Relaxed structures: Ga3Al5As4Sb4

In Ga3Al5As4Sb4, every Sb atom was replaced by P or Bi. Each began in the structure of Ga3Al5As4Sb4, and the atoms and the lattice relaxed within its symmetry.

Ga3Al5As4Sb4 (R3m), relaxed in PBEsol:
{"group": "R3m", "cell": {"a": 4.182, "c": 81.893}, "sites": [["Al", "3a", 0, 0, 0.1268], ["Al", "3a", 0, 0, 0.3718], ["Al", "3a", 0, 0, 0.5047], ["Al", "3a", 0, 0, 0.6216], ["Al", "3a", 0, 0, 0.9994], ["As", "3a", 0, 0, 0.2192], ["As", "3a", 0, 0, 0.3418], ["As", "3a", 0, 0, 0.5916], ["As", "3a", 0, 0, 0.8469], ["Ga", "3a", 0, 0, 0.2492], ["Ga", "3a", 0, 0, 0.7493], ["Ga", "3a", 0, 0, 0.8771], ["Sb", "3a", 0, 0, 0.0943], ["Sb", "3a", 0, 0, 0.4721], ["Sb", "3a", 0, 0, 0.7172], ["Sb", "3a", 0, 0, 0.967]]}

Ga3Al5As4P4 (R3m), relaxed in PBEsol:
{"group": "R3m", "cell": {"a": 3.935, "c": 77.069}, "sites": [["Al", "3a", 0, 0, 0.0002], ["Al", "3a", 0, 0, 0.1242], ["Al", "3a", 0, 0, 0.3766], ["Al", "3a", 0, 0, 0.498], ["Al", "3a", 0, 0, 0.6264], ["As", "3a", 0, 0, 0.2185], ["As", "3a", 0, 0, 0.3447], ["As", "3a", 0, 0, 0.5945], ["As", "3a", 0, 0, 0.8424], ["Ga", "3a", 0, 0, 0.2502], ["Ga", "3a", 0, 0, 0.7503], ["Ga", "3a", 0, 0, 0.8742], ["P", "3a", 0, 0, 0.0935], ["P", "3a", 0, 0, 0.4672], ["P", "3a", 0, 0, 0.7196], ["P", "3a", 0, 0, 0.9695]]}

Ga3Al5As4Bi4 (R3m), relaxed in PBEsol:
{"group": "R3m", "cell": {"a": 4.246, "c": 83.475}, "sites": [["Al", "3a", 0, 0, 0.1276], ["Al", "3a", 0, 0, 0.3703], ["Al", "3a", 0, 0, 0.5065], ["Al", "3a", 0, 0, 0.6203], ["Al", "3a", 0, 0, 0.9989], ["As", "3a", 0, 0, 0.2196], ["As", "3a", 0, 0, 0.3408], ["As", "3a", 0, 0, 0.5909], ["As", "3a", 0, 0, 0.8482], ["Bi", "3a", 0, 0, 0.0948], ["Bi", "3a", 0, 0, 0.4736], ["Bi", "3a", 0, 0, 0.7165], ["Bi", "3a", 0, 0, 0.9663], ["Ga", "3a", 0, 0, 0.2491], ["Ga", "3a", 0, 0, 0.7488], ["Ga", "3a", 0, 0, 0.8779]]}

Ga3Al5As4Bi4 (R3m), held on the lattice of Ga3Al5As4Sb4, relaxed in r2SCAN:
{"group": "R3m", "cell": {"a": 4.19, "c": 82.14}, "sites": [["Al", "3a", 0, 0, 0.0011], ["Al", "3a", 0, 0, 0.3797], ["Al", "3a", 0, 0, 0.4935], ["Al", "3a", 0, 0, 0.6297], ["Al", "3a", 0, 0, 0.8724], ["As", "3a", 0, 0, 0.152], ["As", "3a", 0, 0, 0.4091], ["As", "3a", 0, 0, 0.6592], ["As", "3a", 0, 0, 0.7805], ["Bi", "3a", 0, 0, 0.0337], ["Bi", "3a", 0, 0, 0.2835], ["Bi", "3a", 0, 0, 0.5264], ["Bi", "3a", 0, 0, 0.9052], ["Ga", "3a", 0, 0, 0.1221], ["Ga", "3a", 0, 0, 0.2512], ["Ga", "3a", 0, 0, 0.7509]]}

Ga3Al5As4Bi4 (R3m), held on the lattice of Ga3Al5As4Sb4, relaxed in PBEsol:
{"group": "R3m", "cell": {"a": 4.182, "c": 81.893}, "sites": [["Al", "3a", 0, 0, 0.1277], ["Al", "3a", 0, 0, 0.3702], ["Al", "3a", 0, 0, 0.5067], ["Al", "3a", 0, 0, 0.6202], ["Al", "3a", 0, 0, 0.9989], ["As", "3a", 0, 0, 0.2195], ["As", "3a", 0, 0, 0.3406], ["As", "3a", 0, 0, 0.5907], ["As", "3a", 0, 0, 0.8481], ["Bi", "3a", 0, 0, 0.0949], ["Bi", "3a", 0, 0, 0.4737], ["Bi", "3a", 0, 0, 0.7165], ["Bi", "3a", 0, 0, 0.9663], ["Ga", "3a", 0, 0, 0.2491], ["Ga", "3a", 0, 0, 0.7488], ["Ga", "3a", 0, 0, 0.878]]}
